Relaxed structures: CuGaOS

Films of CuGaOS were cut with (001) or (110) faces. Each has the bulk's composition, and bare surfaces. Indices refer to the conventional cell of the ordered crystal (P21/c). The in-plane lattice was held at the bulk's, and all atoms relaxed.

CuGaOS (P21/c), relaxed in HSE06:
{"group": "P2_1/c", "cell": {"a": 8.617, "b": 5.434, "c": 5.871, "beta": 93.63}, "sites": [["Cu", "4e", 0.0069, 0.244, 0.5039], ["Ga", "4e", 0.393, 0.0909, 0.3283], ["O", "4e", 0.4674, 0.1798, 0.6285], ["S", "4e", 0.1463, 0.5005, 0.7596]]}

CuGaOS (P21/c), relaxed in PBEsol:
{"group": "P2_1/c", "cell": {"a": 8.661, "b": 5.222, "c": 5.907, "beta": 94.2}, "sites": [["Cu", "4e", 0.0134, 0.2477, 0.5036], ["Ga", "4e", 0.3903, 0.0841, 0.3256], ["O", "4e", 0.4699, 0.1955, 0.6179], ["S", "4e", 0.1415, 0.5078, 0.7639]]}

CuGaOS (P21/c), relaxed in r2SCAN:
{"group": "P2_1/c", "cell": {"a": 8.684, "b": 5.255, "c": 5.885, "beta": 93.65}, "sites": [["Cu", "4e", 0.0226, 0.2454, 0.506], ["Ga", "4e", 0.3911, 0.0847, 0.3275], ["O", "4e", 0.468, 0.1906, 0.6216], ["S", "4e", 0.146, 0.5136, 0.7616]]}

CuGaOS (P21/c), relaxed in r2SCAN+rVV10:
{"group": "P2_1/c", "cell": {"a": 8.691, "b": 5.163, "c": 5.87, "beta": 93.2}, "sites": [["Cu", "4e", 0.0321, 0.2452, 0.5074], ["Ga", "4e", 0.3905, 0.0807, 0.3274], ["O", "4e", 0.4685, 0.1969, 0.6174], ["S", "4e", 0.1471, 0.5236, 0.7607]]}

The (001) surface of CuGaOS (P21/c), 14.7 Å film, relaxed in HSE06:
40
Lattice="5.4361 0 0 0 8.617 0 0 0 27.5642" pbc="T T F"
S 0.216 7.561 6.192
O 4.142 4.397 7.317
Ga 5.304 5.729 7.275
Cu 1.69 7.927 7.743
Cu 4.47 8.297 7.986
O 0.782 4.976 8.765
Ga 4.778 3.628 8.852
S 5.401 1.533 9.13
S 2.903 7.623 9.508
Ga 2.179 5.509 9.824
O 3.602 4.31 10.132
Cu 1.462 0.539 10.65
Cu 4.175 0.803 10.915
O 1.728 5.111 11.634
Ga 3.174 3.906 11.91
S 2.618 1.807 12.27
S 0.133 7.96 12.319
Ga 0.469 5.836 12.774
O 4.452 4.626 13.04
Cu 4.126 0.664 13.636
Cu 1.31 0.631 13.928
O 0.984 5.287 14.524
Ga 4.967 4.077 14.791
S 5.303 1.952 15.245
S 2.818 8.106 15.294
Ga 2.262 6.006 15.654
O 3.708 4.802 15.931
Cu 1.261 0.492 16.65
Cu 3.974 0.757 16.915
O 1.834 5.602 17.432
Ga 3.257 4.404 17.74
S 2.533 2.29 18.057
S 0.035 8.38 18.435
Ga 0.658 6.284 18.712
O 4.654 4.937 18.799
Cu 0.966 1.616 19.578
Cu 3.746 1.986 19.821
O 1.294 5.515 20.247
Ga 0.132 4.183 20.289
S 5.221 2.351 21.372

The (001) surface of CuGaOS (P21/c), 14.7 Å film, relaxed in PBEsol:
40
Lattice="5.2214 0 0 0 8.6609 0 0 0 27.5642" pbc="T T F"
S 0.301 7.659 6.286
Ga 5.021 5.823 7.342
O 3.844 4.48 7.379
Cu 1.596 8.004 7.987
Cu 4.252 8.209 8.023
O 0.823 4.921 8.672
Ga 4.607 3.608 8.821
S 5.102 1.464 9.106
S 2.881 7.631 9.666
Ga 2.142 5.491 9.799
O 3.549 4.303 10.193
Cu 1.374 0.51 10.552
Cu 4.006 0.75 10.97
O 1.57 5.068 11.57
Ga 3.003 3.869 11.935
S 2.418 1.76 12.243
S 0.191 8.041 12.345
Ga 0.407 5.876 12.75
O 4.191 4.67 13.106
Cu 3.934 0.667 13.577
Cu 1.287 0.635 13.987
O 1.031 5.293 14.458
Ga 4.814 4.087 14.814
S 5.031 1.921 15.219
S 2.804 8.203 15.321
Ga 2.218 6.094 15.629
O 3.651 4.895 15.995
Cu 1.216 0.552 16.594
Cu 3.847 0.792 17.012
O 1.673 5.66 17.371
Ga 3.08 4.472 17.765
S 2.34 2.332 17.898
S 0.119 8.499 18.458
Ga 0.615 6.355 18.743
O 4.399 5.042 18.892
Cu 0.97 1.754 19.541
Cu 3.625 1.959 19.577
Ga 0.201 4.14 20.222
O 1.378 5.483 20.185
S 4.92 2.304 21.278

The (001) surface of CuGaOS (P21/c), 14.7 Å film, relaxed in r2SCAN:
40
Lattice="5.2547 0 0 0 8.684 0 0 0 27.5642" pbc="T T F"
S 0.271 7.628 6.211
Ga 5.049 5.822 7.316
O 3.877 4.488 7.368
Cu 1.685 7.931 7.814
Cu 4.34 8.256 8.015
O 0.786 4.976 8.705
Ga 4.62 3.638 8.823
S 5.206 1.521 9.081
S 2.859 7.66 9.594
Ga 2.134 5.525 9.803
O 3.533 4.323 10.17
Cu 1.387 0.495 10.62
Cu 4.04 0.901 10.918
O 1.602 5.121 11.588
Ga 3.027 3.914 11.925
S 2.462 1.811 12.26
S 0.119 8.032 12.325
Ga 0.418 5.894 12.764
O 4.24 4.677 13.087
Cu 3.978 0.725 13.603
Cu 1.277 0.58 13.961
O 1.015 5.312 14.477
Ga 4.837 4.095 14.8
S 5.135 1.957 15.239
S 2.793 8.179 15.304
Ga 2.227 6.075 15.639
O 3.652 4.868 15.976
Cu 1.215 0.404 16.646
Cu 3.867 0.81 16.944
O 1.722 5.666 17.394
Ga 3.121 4.464 17.761
S 2.396 2.33 17.97
S 0.049 8.469 18.484
Ga 0.635 6.352 18.741
O 4.469 5.014 18.859
Cu 0.914 1.733 19.549
Cu 3.569 2.059 19.75
Ga 0.206 4.167 20.248
O 1.378 5.502 20.197
S 4.983 2.362 21.353

The (001) surface of CuGaOS (P21/c), 14.7 Å film, relaxed in r2SCAN+rVV10:
40
Lattice="5.1641 0 0 0 8.6896 0 0 0 27.5642" pbc="T T F"
S 0.275 7.655 6.211
Ga 4.929 5.866 7.327
O 3.739 4.547 7.413
Cu 1.68 7.937 7.826
Cu 4.281 8.297 8.029
O 0.783 4.998 8.678
Ga 4.539 3.668 8.825
S 5.149 1.556 9.06
S 2.829 7.682 9.626
Ga 2.109 5.549 9.795
O 3.5 4.354 10.201
Cu 1.337 0.463 10.651
Cu 3.952 1.048 10.889
O 1.53 5.13 11.561
Ga 2.947 3.935 11.936
S 2.377 1.836 12.271
S 0.063 8.04 12.321
Ga 0.389 5.913 12.765
O 4.126 4.703 13.121
Cu 3.906 0.806 13.608
Cu 1.258 0.5 13.956
O 1.038 5.293 14.444
Ga 4.775 4.082 14.799
S 5.101 1.956 15.244
S 2.787 8.16 15.293
Ga 2.217 6.061 15.628
O 3.634 4.866 16.003
Cu 1.212 0.259 16.675
Cu 3.827 0.843 16.913
O 1.664 5.642 17.363
Ga 3.055 4.447 17.769
S 2.335 2.313 17.939
S 0.015 8.44 18.504
Ga 0.625 6.328 18.739
O 4.381 4.998 18.887
Cu 0.884 1.699 19.535
Cu 3.484 2.058 19.738
Ga 0.235 4.13 20.237
O 1.425 5.449 20.151
S 4.889 2.341 21.353

The (110) surface of CuGaOS (P21/c), 8.9 Å film, relaxed in HSE06:
32
Lattice="5.873 0.0269 0 -0.5868 10.1694 0 0 0 20.7406" pbc="T T F"
S 1.434 1.328 6.314
O 4.876 4.792 7.031
S 0.943 7.866 7.098
Ga 0.439 5.752 7.245
Cu 2.968 0.218 7.372
Cu -0.318 9.894 7.377
O 1.829 4.604 7.541
Ga 1.62 2.765 7.971
Ga 3.565 4.813 8.252
O 3.286 3.038 8.902
S 3.879 9.924 8.87
Cu -0.416 7.82 8.975
Cu 2.233 8.141 9.024
O 0.406 2.651 9.364
Ga 4.571 1.885 9.516
S 3.777 6.492 9.708
S 0.898 8.426 11.033
Ga 0.69 2.864 11.224
O 4.855 2.097 11.376
Cu 2.442 6.777 11.717
O 1.976 1.71 11.839
Cu 5.091 7.098 11.766
S 0.796 4.993 11.87
Ga 1.109 10.105 12.489
Ga 3.642 1.984 12.77
O 3.432 0.145 13.2
Cu 2.294 4.53 13.369
Cu 4.992 5.024 13.364
Ga 4.236 9.166 13.495
S 3.731 7.051 13.642
O -0.201 10.126 13.71
S 3.828 3.421 14.427

The (110) surface of CuGaOS (P21/c), 8.9 Å film, relaxed in PBEsol:
32
Lattice="5.9069 0.0003 0 -0.6358 10.0931 0 0 0 20.7406" pbc="T T F"
S 1.461 1.078 6.456
O 4.898 4.626 7.054
S 0.965 7.766 7.207
Ga 0.412 5.628 7.38
O 1.84 4.474 7.502
Cu 2.932 0.03 7.633
Cu -0.319 9.642 7.611
Ga 1.623 2.639 7.998
Ga 3.561 4.701 8.252
O 3.259 2.955 8.968
Cu -0.376 7.559 9.023
S 3.893 9.723 9.02
Cu 2.207 8.02 9.118
O 0.358 2.64 9.347
Ga 4.578 1.804 9.537
S 3.755 6.411 9.7
S 0.88 8.37 11.041
Ga 0.693 2.884 11.203
O 4.913 2.048 11.394
Cu 2.428 6.761 11.623
S 0.742 5.058 11.721
Cu 5.011 7.222 11.717
O 2.012 1.733 11.772
Ga 1.075 10.08 12.489
Ga 3.648 2.049 12.742
Cu 2.339 4.658 13.107
Cu 4.954 5.139 13.129
O 3.431 0.214 13.239
Ga 4.223 9.153 13.36
S 3.67 7.015 13.534
O 0.373 0.062 13.687
S 3.81 3.61 14.284

The (110) surface of CuGaOS (P21/c), 8.9 Å film, relaxed in r2SCAN:
32
Lattice="5.8854 0.0237 0 -0.5935 10.1328 0 0 0 20.7406" pbc="T T F"
S 1.441 1.17 6.413
O 4.88 4.675 7.062
S 0.973 7.785 7.125
Ga 0.413 5.662 7.335
O 1.833 4.522 7.525
Cu -0.276 9.713 7.546
Cu 2.93 0.108 7.563
Ga 1.618 2.689 7.988
Ga 3.553 4.741 8.265
Cu -0.382 7.582 8.936
O 3.26 2.988 8.956
Cu 2.219 8.081 9.045
S 3.91 9.822 8.977
O 0.375 2.644 9.35
Ga 4.571 1.845 9.539
S 3.762 6.445 9.709
S 0.915 8.416 11.032
Ga 0.699 2.883 11.201
O 4.895 2.085 11.39
Cu 2.458 6.781 11.695
O 2.01 1.741 11.784
S 0.767 5.039 11.764
Cu 5.059 7.279 11.805
Ga 1.123 10.12 12.475
Ga 3.652 2.039 12.752
O 3.437 0.206 13.215
Cu 2.34 4.621 13.177
Cu 4.953 5.148 13.195
Ga 4.263 9.199 13.405
S 3.703 7.076 13.615
O 0.39 0.054 13.679
S 3.829 3.558 14.328

The (110) surface of CuGaOS (P21/c), 8.9 Å film, relaxed in r2SCAN+rVV10:
32
Lattice="5.8692 0.0432 0 -0.5579 10.0982 0 0 0 20.7406" pbc="T T F"
S 1.442 1.144 6.432
O 4.885 4.651 7.077
S 0.991 7.756 7.137
Ga 0.419 5.638 7.356
O 1.843 4.504 7.529
Cu 2.921 0.091 7.607
Cu -0.257 9.684 7.583
Ga 1.614 2.676 7.991
Ga 3.557 4.716 8.278
O 3.245 2.974 8.977
Cu -0.36 7.548 8.953
S 3.929 9.776 9.031
Cu 2.238 8.033 9.053
O 0.365 2.638 9.342
Ga 4.56 1.839 9.557
S 3.781 6.414 9.721
S 0.933 8.415 11.019
Ga 0.712 2.892 11.184
O 4.907 2.092 11.398
S 0.784 5.053 11.71
Cu 2.476 6.796 11.688
O 2.026 1.757 11.763
Cu 5.074 7.281 11.788
Ga 1.715 0.014 12.463
Ga 3.657 2.055 12.749
Cu 2.35 4.64 13.134
O 3.429 0.227 13.211
Cu 4.971 5.145 13.157
Ga 4.294 9.191 13.384
S 3.723 7.073 13.603
O 0.386 0.079 13.663
S 3.829 3.587 14.308
